Crystal record: Cd3Zn3O2Te4 (Cm)

Cd3Zn3O2Te4 was derived from Cd3Zn3S2Te4 (Cm; itself made from ZnTe by substitution) by replacing S by O.

Structure relaxed by r2SCAN in our DFT code. Relaxed separately: PBEsol (our DFT code) and the machine-learned potential MACE-MPA-0.

Computing times, on virtual CPUs of a shared Intel Xeon server
Method | k-points | One run
r2SCAN (our DFT code) | 8×5×8 | 4.3 min on 4 CPUs
r2SCAN (VASP) | 8×5×8 | not given
PBEsol (our DFT code) | 8×5×8 | 4.8 min on 2 CPUs
r2SCAN+D3(BJ) (our DFT code) | 8×5×8 | 3.8 min on 2 CPUs
MACE-MPA-0 | n/a | under 1 s on 1 CPU
One run is the wall time to compute the 12-atom cell from scratch, at fixed geometry with those k-points, plus any analysis of its bands, orbitals and charges, which differs between methods.

An atom moved by 1.1 Å as the cell relaxed, so its bonds may not be those that it was built with. The density of states is a broadened average over interpolated bands, and can be 20% or more from the value at the Fermi level itself.

data_Cd3Zn3O2Te4
_symmetry_space_group_name_H-M 'Cm'
_symmetry_Int_Tables_number 8
_cell_length_a 23.379
_cell_length_b 3.981
_cell_length_c 6.621
_cell_angle_alpha 90
_cell_angle_beta 90.33
_cell_angle_gamma 90
loop_
_atom_site_label
_atom_site_fract_x
_atom_site_fract_y
_atom_site_fract_z
O1 0.54 0 0.3849
O2 0.8964 0 0.3882
Zn1 0.5543 0 0.0891
Zn2 0.0576 0 0.4945
Zn3 0.8128 0 0.4393
Cd1 0.219 0 0.963
Cd2 0.8884 0 0.0576
Cd3 0.4396 0 0.4607
Te1 0.1021 0 0.8806
Te2 0.2411 0 0.3721
Te3 0.7925 0 0.8279
Te4 0.4561 0 0.8918

At 0 K, MACE-MPA-0 finds it unstable, with imaginary vibration in a supercell of 48 atoms (down to 96i cm⁻¹).

Method | Formation energy (eV/atom) | Volume per atom (Å³) | Bulk modulus (GPa) | Density of states within 0.4 eV of E_F (states/eV per atom)
r2SCAN | −0.589 | 25.68 | n/a | 0.15
PBEsol | −0.453 | 24.95 | n/a | 0.17
MACE-MPA-0 | −0.570 | 26.55 | 31 | n/a

It has no band gap in r2SCAN, and the states at the Fermi level are mainly Te p.